Crystal record: Li2ZnSiS2Te2 (C2)

This crystal was built from Cu2ZnSiS2Te2 (C2) by replacing Cu by Li.

Method
Structure relaxed by HSE06 in our DFT code. Relaxed separately: r2SCAN (our DFT code), r2SCAN+SOC (our DFT code) and the machine-learned potential PET-OMat-S.

Computing times, on virtual CPUs of a shared AMD EPYC server
Method | k-points | One run
HSE06 (our DFT code) | 5×5×5 | 1.8 min on 2 CPUs
r2SCAN (our DFT code) | 5×5×5 | 62 s on 1 CPU
r2SCAN+SOC (our DFT code) | 5×5×5 | 91 s on 2 CPUs
B3LYP (our DFT code) | 3×3×3 | 68 s on 1 CPU
PET-OMat-S | n/a | under 1 s on 1 CPU
One run is the wall time to compute the 8-atom cell from scratch, at fixed geometry with those k-points, plus any analysis of its bands, orbitals and charges, which differs between methods. Semilocal runs correct the energies, forces and stresses of B3LYP (our DFT code) for a coarse k-mesh, and a single run's time leaves them out.

The formation energy's elemental references include the S8 molecule.

Properties
Band gap (eV): HSE06 gives 2.71, r2SCAN gives 2.18, r2SCAN+SOC gives 2.12
Formation energy (eV/atom): HSE06 gives −0.855, r2SCAN gives −0.872, r2SCAN+SOC gives −0.868, PET-OMat-S gives −0.750
Volume per atom (Å³): HSE06 gives 23.44, r2SCAN gives 23.42, r2SCAN+SOC gives 23.43, PET-OMat-S gives 23.83
Bulk modulus (GPa): PET-OMat-S gives 36
Harmonic-mean hole mass (m_e): r2SCAN gives 1.28
Shear modulus (GPa): PET-OMat-S gives 19
Debye temperature from elasticity (K): PET-OMat-S gives 259

TM in the program VASP has no result, as its relaxation didn't settle in 14 steps.

Stability
At 0 K, HSE06 finds no imaginary vibration at the zone centre.

Structure
Monoclinic, C2 (No. 5), with a = 13.029 Å, b = 5.682 Å, c = 5.509 Å, β = 113.1°
Si 2b (0, 0.035, 1/2)
S 4c (0.1061, 0.240, 0.368)
Li 4c (0.2518, 0.491, 0.678)
Zn 2a (0, 0.483, 0)
Te 4c (0.3703, 0.272, 0.144)

Li has 2 S at 2.42 to 2.45 and 2 Te at 2.70 to 2.72 Å; Zn has 2 S at 2.39 and 2 Te at 2.69 Å; Si has 2 S at 2.14 and 2 Te at 2.52 Å.